Relaxed structures: TaWV2S8

One point defect at a time was put into TaWV2S8: S vacancy (site 4 of 4); S-on-V antisite; H interstitial. The perfect cell has 36 atoms. Its lattice was held, and the atoms relaxed.

TaWV2S8 (P-6m2), spin-polarized, relaxed in rVV10:
{"group": "P-6m2", "cell": {"a": 3.255, "c": 24.428}, "sites": [["S", "2h", "1/3", "2/3", 0.0659], ["S", "2h", "1/3", "2/3", 0.4358], ["S", "2i", "2/3", "1/3", 0.1899], ["S", "2i", "2/3", "1/3", 0.3114], ["Ta", "1e", "2/3", "1/3", 0], ["V", "2h", "1/3", "2/3", 0.2506], ["W", "1f", "2/3", "1/3", 0.5]]}

TaWV2S8 (P-6m2), spin-polarized, relaxed in r2SCAN+D3(BJ) (doubtful):
{"group": "P-6m2", "cell": {"a": 3.212, "c": 24.314}, "sites": [["S", "2h", "1/3", "2/3", 0.19], ["S", "2h", "1/3", "2/3", 0.3107], ["S", "2i", "2/3", "1/3", 0.0654], ["S", "2i", "2/3", "1/3", 0.4365], ["Ta", "1c", "1/3", "2/3", 0], ["V", "2i", "2/3", "1/3", 0.2504], ["W", "1d", "1/3", "2/3", 0.5]]}

A neutral S vacancy (site 4 of 4) in TaWV2S8 (P-6m2), 36-atom cell, spin-polarized, relaxed in rVV10:
{"group": "P31m", "cell": {"a": 5.638, "c": 24.428}, "sites": [["S", "1a", 0, 0, 0.0657], ["S", "1a", 0, 0, 0.4374], ["S", "1a", 0, 0, 0.9339], ["S", "2b", "1/3", "2/3", 0.0658], ["S", "2b", "1/3", "2/3", 0.4362], ["S", "2b", "1/3", "2/3", 0.5644], ["S", "2b", "1/3", "2/3", 0.9339], ["S", "3c", 0, 0.6665, 0.1902], ["S", "3c", 0, 0.6667, 0.8095], ["S", "3c", 0, 0.6669, 0.3117], ["S", "3c", 0, 0.667, 0.6879], ["Ta", "3c", 0, 0.6667, 0.9998], ["V", "1a", 0, 0, 0.2509], ["V", "1a", 0, 0, 0.7488], ["V", "2b", "1/3", "2/3", 0.251], ["V", "2b", "1/3", "2/3", 0.7489], ["W", "3c", 0, 0.6697, 0.5004]]}

A neutral S vacancy (site 4 of 4) in TaWV2S8 (P-6m2), 36-atom cell, spin-polarized, relaxed in r2SCAN+D3(BJ) (doubtful):
{"group": "P31m", "cell": {"a": 5.563, "c": 24.314}, "sites": [["S", "1a", 0, 0, 0.0652], ["S", "1a", 0, 0, 0.4381], ["S", "1a", 0, 0, 0.9344], ["S", "2b", "1/3", "2/3", 0.0652], ["S", "2b", "1/3", "2/3", 0.437], ["S", "2b", "1/3", "2/3", 0.5636], ["S", "2b", "1/3", "2/3", 0.9344], ["S", "3c", 0, 0.6665, 0.8095], ["S", "3c", 0, 0.6666, 0.1901], ["S", "3c", 0, 0.6668, 0.3108], ["S", "3c", 0, 0.6672, 0.6888], ["Ta", "3c", 0, 0.6667, 0.9998], ["V", "1a", 0, 0, 0.2504], ["V", "1a", 0, 0, 0.7493], ["V", "2b", "1/3", "2/3", 0.2505], ["V", "2b", "1/3", "2/3", 0.7492], ["W", "3c", 0, 0.6701, 0.5005]]}

A neutral S-on-V antisite in TaWV2S8 (P-6m2), 36-atom cell, spin-polarized, relaxed in rVV10:
{"group": "P31m", "cell": {"a": 5.638, "c": 24.428}, "sites": [["S", "1a", 0, 0, 0.0639], ["S", "1a", 0, 0, 0.2219], ["S", "1a", 0, 0, 0.4376], ["S", "1a", 0, 0, 0.566], ["S", "1a", 0, 0, 0.9321], ["S", "2b", "1/3", "2/3", 0.0636], ["S", "2b", "1/3", "2/3", 0.4377], ["S", "2b", "1/3", "2/3", 0.566], ["S", "2b", "1/3", "2/3", 0.932], ["S", "3c", 0, 0.644, 0.3168], ["S", "3c", 0, 0.649, 0.1886], ["S", "3c", 0, 0.6666, 0.6886], ["S", "3c", 0, 0.6667, 0.8099], ["Ta", "3c", 0, 0.6666, 0.9976], ["V", "1a", 0, 0, 0.7492], ["V", "2b", "1/3", "2/3", 0.2613], ["V", "2b", "1/3", "2/3", 0.7492], ["W", "3c", 0, 0.6667, 0.5018]]}

A neutral S-on-V antisite in TaWV2S8 (P-6m2), 36-atom cell, spin-polarized, relaxed in r2SCAN+D3(BJ) (doubtful):
{"group": "P31m", "cell": {"a": 5.563, "c": 24.314}, "sites": [["S", "1a", 0, 0, 0.0634], ["S", "1a", 0, 0, 0.2224], ["S", "1a", 0, 0, 0.438], ["S", "1a", 0, 0, 0.5651], ["S", "1a", 0, 0, 0.9326], ["S", "2b", "1/3", "2/3", 0.0631], ["S", "2b", "1/3", "2/3", 0.4381], ["S", "2b", "1/3", "2/3", 0.5651], ["S", "2b", "1/3", "2/3", 0.9326], ["S", "3c", 0, 0.642, 0.3162], ["S", "3c", 0, 0.6553, 0.1887], ["S", "3c", 0, 0.6667, 0.6893], ["S", "3c", 0, 0.6667, 0.8099], ["Ta", "3c", 0, 0.6666, 0.9977], ["V", "1a", 0, 0, 0.7496], ["V", "2b", "1/3", "2/3", 0.261], ["V", "2b", "1/3", "2/3", 0.7496], ["W", "3c", 0, 0.6667, 0.5015]]}

A neutral H interstitial in TaWV2S8 (P-6m2), 36-atom cell, spin-polarized, relaxed in rVV10:
{"group": "P31m", "cell": {"a": 5.638, "c": 24.428}, "sites": [["H", "1a", 0, 0, 0.6422], ["S", "1a", 0, 0, 0.1902], ["S", "1a", 0, 0, 0.3116], ["S", "1a", 0, 0, 0.6984], ["S", "1a", 0, 0, 0.8099], ["S", "2b", "1/3", "2/3", 0.1902], ["S", "2b", "1/3", "2/3", 0.3116], ["S", "2b", "1/3", "2/3", 0.6917], ["S", "2b", "1/3", "2/3", 0.8144], ["S", "3c", 0, 0.3332, 0.9358], ["S", "3c", 0, 0.3334, 0.4349], ["S", "3c", 0, 0.3334, 0.0675], ["S", "3c", 0, 0.334, 0.5634], ["Ta", "1a", 0, 0, 0.0017], ["Ta", "2b", "1/3", "2/3", 0.0017], ["V", "3c", 0, 0.3333, 0.2509], ["V", "3c", 0, 0.3498, 0.7536], ["W", "1a", 0, 0, 0.4991], ["W", "2b", "1/3", "2/3", 0.4992]]}

A neutral H interstitial in TaWV2S8 (P-6m2), 36-atom cell, spin-polarized, relaxed in r2SCAN+D3(BJ) (doubtful):
{"group": "P31m", "cell": {"a": 5.563, "c": 24.314}, "sites": [["H", "1a", 0, 0, 0.643], ["S", "1a", 0, 0, 0.1903], ["S", "1a", 0, 0, 0.3109], ["S", "1a", 0, 0, 0.6989], ["S", "1a", 0, 0, 0.8101], ["S", "2b", "1/3", "2/3", 0.1903], ["S", "2b", "1/3", "2/3", 0.3109], ["S", "2b", "1/3", "2/3", 0.6922], ["S", "2b", "1/3", "2/3", 0.8143], ["S", "3c", 0, 0.3333, 0.936], ["S", "3c", 0, 0.3334, 0.0667], ["S", "3c", 0, 0.3334, 0.436], ["S", "3c", 0, 0.3338, 0.5632], ["Ta", "1a", 0, 0, 0.0013], ["Ta", "2b", "1/3", "2/3", 0.0013], ["V", "3c", 0, "1/3", 0.2505], ["V", "3c", 0, 0.3495, 0.7536], ["W", "1a", 0, 0, 0.4995], ["W", "2b", "1/3", "2/3", 0.4996]]}
